Relaxed structures: LaZnAl

Biaxial strain was applied to LaZnAl in the (001) plane. Positive strain is tensile. Indices refer to the conventional cell of the ordered crystal (Imm2). The atoms and the rest of the lattice relaxed, so that the only stress is the imposed one.

LaZnAl (Imm2), relaxed in r2SCAN+SOC:
{"group": "Imm2", "cell": {"a": 4.671, "b": 7.765, "c": 7.611}, "sites": [["Al", "4d", 0, 0.3102, 0.701], ["La", "2a", 0, 0, 0.9998], ["La", "2b", 0, 0.5, 0.084], ["Zn", "4d", 0, 0.1893, 0.376]]}

LaZnAl (Imm2), relaxed in HSE06:
{"group": "Imm2", "cell": {"a": 4.7, "b": 7.753, "c": 7.675}, "sites": [["Al", "4d", 0, 0.3096, 0.7011], ["La", "2a", 0, 0, 0.0024], ["La", "2b", 0, 0.5, 0.081], ["Zn", "4d", 0, 0.1909, 0.3761]]}

LaZnAl (Imm2), -2% biaxial strain in the (001) plane, relaxed in r2SCAN:
{"group": "Imm2", "cell": {"a": 4.581, "b": 7.612, "c": 7.744}, "sites": [["Al", "4d", 0, 0.3096, 0.7019], ["La", "2a", 0, 0, 0.9989], ["La", "2b", 0, 0.5, 0.084], ["Zn", "4d", 0, 0.19, 0.3756]]}

LaZnAl (Imm2), -2% biaxial strain in the (001) plane, relaxed in PBEsol:
{"group": "Imm2", "cell": {"a": 4.525, "b": 7.52, "c": 7.656}, "sites": [["Al", "4d", 0, 0.3101, 0.7017], ["La", "2a", 0, 0, 0.9943], ["La", "2b", 0, 0.5, 0.0886], ["Zn", "4d", 0, 0.1884, 0.3758]]}

LaZnAl (Imm2), -2% biaxial strain in the (001) plane, relaxed in r2SCAN+SOC:
{"group": "Imm2", "cell": {"a": 4.578, "b": 7.61, "c": 7.749}, "sites": [["Al", "4d", 0, 0.3093, 0.7019], ["La", "2a", 0, 0, 0.9992], ["La", "2b", 0, 0.5, 0.0839], ["Zn", "4d", 0, 0.19, 0.3755]]}

LaZnAl (Imm2), -2% biaxial strain in the (001) plane, relaxed in HSE06:
{"group": "Imm2", "cell": {"a": 4.606, "b": 7.597, "c": 7.804}, "sites": [["Al", "4d", 0, 0.3083, 0.7018], ["La", "2a", 0, 0, 0.0022], ["La", "2b", 0, 0.5, 0.0808], ["Zn", "4d", 0, 0.192, 0.3756]]}

LaZnAl (Imm2), -1% biaxial strain in the (001) plane, relaxed in r2SCAN:
{"group": "Imm2", "cell": {"a": 4.627, "b": 7.689, "c": 7.673}, "sites": [["Al", "4d", 0, 0.3099, 0.7014], ["La", "2a", 0, 0, 0.9995], ["La", "2b", 0, 0.5, 0.0839], ["Zn", "4d", 0, 0.1898, 0.3758]]}

LaZnAl (Imm2), -1% biaxial strain in the (001) plane, relaxed in PBEsol:
{"group": "Imm2", "cell": {"a": 4.571, "b": 7.597, "c": 7.576}, "sites": [["Al", "4d", 0, 0.3106, 0.7013], ["La", "2a", 0, 0, 0.9946], ["La", "2b", 0, 0.5, 0.0889], ["Zn", "4d", 0, 0.1877, 0.3759]]}

LaZnAl (Imm2), -1% biaxial strain in the (001) plane, relaxed in r2SCAN+SOC:
{"group": "Imm2", "cell": {"a": 4.625, "b": 7.688, "c": 7.678}, "sites": [["Al", "4d", 0, 0.3096, 0.7014], ["La", "2a", 0, 0, 0.9997], ["La", "2b", 0, 0.5, 0.0837], ["Zn", "4d", 0, 0.1898, 0.3758]]}

LaZnAl (Imm2), -1% biaxial strain in the (001) plane, relaxed in HSE06:
{"group": "Imm2", "cell": {"a": 4.653, "b": 7.675, "c": 7.737}, "sites": [["Al", "4d", 0, 0.1911, 0.7014], ["La", "2a", 0, 0, 0.0808], ["La", "2b", 0, 0.5, 0.0024], ["Zn", "4d", 0, 0.3085, 0.3759]]}

LaZnAl (Imm2), +1% biaxial strain in the (001) plane, relaxed in r2SCAN:
{"group": "Imm2", "cell": {"a": 4.721, "b": 7.845, "c": 7.536}, "sites": [["Al", "4d", 0, 0.3113, 0.7007], ["La", "2a", 0, 0, 0.9991], ["La", "2b", 0, 0.5, 0.0849], ["Zn", "4d", 0, 0.1885, 0.3763]]}

LaZnAl (Imm2), +1% biaxial strain in the (001) plane, relaxed in PBEsol:
{"group": "Imm2", "cell": {"a": 4.663, "b": 7.75, "c": 7.423}, "sites": [["Al", "4d", 0, 0.1878, 0.7006], ["La", "2a", 0, 0, 0.0907], ["La", "2b", 0, 0.5, 0.9939], ["Zn", "4d", 0, 0.3145, 0.376]]}

LaZnAl (Imm2), +1% biaxial strain in the (001) plane, relaxed in r2SCAN+SOC:
{"group": "Imm2", "cell": {"a": 4.718, "b": 7.843, "c": 7.544}, "sites": [["Al", "4d", 0, 0.3109, 0.7006], ["La", "2a", 0, 0, 0.9995], ["La", "2b", 0, 0.5, 0.0847], ["Zn", "4d", 0, 0.1885, 0.3762]]}

LaZnAl (Imm2), +1% biaxial strain in the (001) plane, relaxed in HSE06:
{"group": "Imm2", "cell": {"a": 4.747, "b": 7.83, "c": 7.614}, "sites": [["Al", "4d", 0, 0.1895, 0.7008], ["La", "2a", 0, 0, 0.0814], ["La", "2b", 0, 0.5, 0.0021], ["Zn", "4d", 0, 0.31, 0.3763]]}

LaZnAl (Imm2), +2% biaxial strain in the (001) plane, relaxed in r2SCAN:
{"group": "Imm2", "cell": {"a": 4.767, "b": 7.922, "c": 7.469}, "sites": [["Al", "4d", 0, 0.1878, 0.7003], ["La", "2a", 0, 0, 0.0859], ["La", "2b", 0, 0.5, 0.9984], ["Zn", "4d", 0, 0.3127, 0.3765]]}

LaZnAl (Imm2), +2% biaxial strain in the (001) plane, relaxed in PBEsol:
{"group": "Imm2", "cell": {"a": 4.71, "b": 7.827, "c": 7.349}, "sites": [["Al", "4d", 0, 0.3132, 0.7003], ["La", "2a", 0, 0, 0.9929], ["La", "2b", 0, 0.5, 0.092], ["Zn", "4d", 0, 0.1841, 0.3761]]}

LaZnAl (Imm2), +2% biaxial strain in the (001) plane, relaxed in r2SCAN+SOC:
{"group": "Imm2", "cell": {"a": 4.765, "b": 7.921, "c": 7.477}, "sites": [["Al", "4d", 0, 0.3118, 0.7003], ["La", "2a", 0, 0, 0.9988], ["La", "2b", 0, 0.5, 0.0856], ["Zn", "4d", 0, 0.1874, 0.3764]]}

LaZnAl (Imm2), +2% biaxial strain in the (001) plane, relaxed in HSE06:
{"group": "Imm2", "cell": {"a": 4.794, "b": 7.908, "c": 7.554}, "sites": [["Al", "4d", 0, 0.3114, 0.7006], ["La", "2a", 0, 0, 0.0016], ["La", "2b", 0, 0.5, 0.0819], ["Zn", "4d", 0, 0.1891, 0.3766]]}

LaZnAl (Imm2), +2% biaxial strain in the (001) plane, other dimensions held, relaxed in r2SCAN:
{"group": "Imm2", "cell": {"a": 4.767, "b": 7.922, "c": 7.604}, "sites": [["Al", "4d", 0, 0.3096, 0.7007], ["La", "2a", 0, 0, 0.0034], ["La", "2b", 0, 0.5, 0.0808], ["Zn", "4d", 0, 0.1904, 0.3761]]}

LaZnAl (Imm2), +2% biaxial strain in the (001) plane, other dimensions held, relaxed in PBEsol:
{"group": "Imm2", "cell": {"a": 4.71, "b": 7.827, "c": 7.499}, "sites": [["Al", "4d", 0, 0.3106, 0.7008], ["La", "2a", 0, 0, 0.9982], ["La", "2b", 0, 0.5, 0.0865], ["Zn", "4d", 0, 0.1876, 0.3757]]}

LaZnAl (Imm2), +2% biaxial strain in the (001) plane, other dimensions held, relaxed in r2SCAN+SOC:
{"group": "Imm2", "cell": {"a": 4.765, "b": 7.921, "c": 7.611}, "sites": [["Al", "4d", 0, 0.3092, 0.7006], ["La", "2a", 0, 0, 0.0037], ["La", "2b", 0, 0.5, 0.0807], ["Zn", "4d", 0, 0.1904, 0.3761]]}

LaZnAl (Imm2), +2% biaxial strain in the (001) plane, other dimensions held, relaxed in HSE06:
{"group": "Imm2", "cell": {"a": 4.794, "b": 7.908, "c": 7.675}, "sites": [["Al", "4d", 0, 0.1905, 0.7008], ["La", "2a", 0, 0, 0.0783], ["La", "2b", 0, 0.5, 0.0053], ["Zn", "4d", 0, 0.3087, 0.3763]]}
